Computed properties of SnV2S5Te (P3m1)

This crystal was derived from WMo2S5Te (P3m1; itself made from MoS2 by substitution) by replacing W by Sn, then replacing Mo by V.

Structure relaxed by r2SCAN+D3(BJ) in the program VASP. Also run on that structure: the hybrid HSE06+D3(BJ) (VASP).

Computing times, on virtual CPUs of a shared AMD EPYC server
Method | k-points | One run
r2SCAN+D3(BJ) (VASP) | 10×10×2 | not given
r2SCAN+D3(BJ) (GPAW) | 10×10×2 | 3.8 min on 8 CPUs
rMS-RPBEl (VASP) | 10×10×2 | not given
MS2 (VASP) | 10×10×2 | not given
HSE06+D3(BJ) (VASP) | 10×10×2 | not given
PBEsol+DMFT (w2dynamics) | 12×12×2 | not given
One run is the wall time to compute the 9-atom cell from scratch, at fixed geometry with those k-points, plus any analysis of its bands, orbitals and charges, which differs between methods. HSE06+D3(BJ) (VASP) takes its exact exchange from every second k-point along each axis. DMFT's k-points and times are for primitive cells, which can have fewer atoms, and one run covers its bands and all the iterations of its loop.

r2SCAN+D3(BJ) tends to overstate a metal's moments. The formation energy's elemental references include the S8 molecule. HSE06+D3(BJ) tends to make a metal's bands too wide and its moments too large, so a GGA is often nearer to measurement. The density of states is a broadened average over interpolated bands, and can be 20% or more from the value at the Fermi level itself. The spins were started parallel, and another order may lie lower.

Property | Method and value
Formation energy (eV/atom) | r2SCAN+D3(BJ) gives −0.643
Spin moment per atom (μB) | r2SCAN+D3(BJ) gives 0.22, HSE06+D3(BJ) gives 0.22
Volume per atom (Å³) | r2SCAN+D3(BJ) gives 20.30
Density of states at E_F (states/eV per atom) | r2SCAN+D3(BJ) gives 0.12, HSE06+D3(BJ) gives 0.05

It has no band gap in r2SCAN+D3(BJ), and the states at the Fermi level are mainly V d. It has none in HSE06+D3(BJ) either. LDA in the program GPAW disagrees on the density of states at E_F, giving 0.58 states/eV per atom. Local-orbital LDA in the program GPAW disagrees on the density of states at E_F, giving 0.55 states/eV per atom. Dynamical mean-field theory (PBEsol+DMFT in w2dynamics; U = 4.9 eV and J = 0.64 eV on V d; a static U of 3 eV on S p and 2 eV on Te p) describes the paramagnet at 600 K. Such results depend on U and J, and some true Mott insulators stay metals. The paramagnet is a metal whose quasiparticles are damped, so its mass enhancement is rough. It has a mass enhancement of 1.6 and no large unscreened d moment.

{"space_group": "P3m1 (No. 156)", "abc_angstrom": [3.404, 3.404, 18.207], "angles": [90, 90, 120], "sites": [["S", "1a", 0, 0, 0.7534], ["S", "1c", 0.6667, 0.3333, 0.9104], ["S", "1c", 0.6667, 0.3333, 0.0884], ["S", "1b", 0.3333, 0.6667, 0.2511], ["S", "1b", 0.3333, 0.6667, 0.4076], ["V", "1c", 0.6667, 0.3333, 0.3293], ["V", "1b", 0.3333, 0.6667, 0.6826], ["Te", "1a", 0, 0, 0.5795], ["Sn", "1a", 0, 0, 0.9997]]}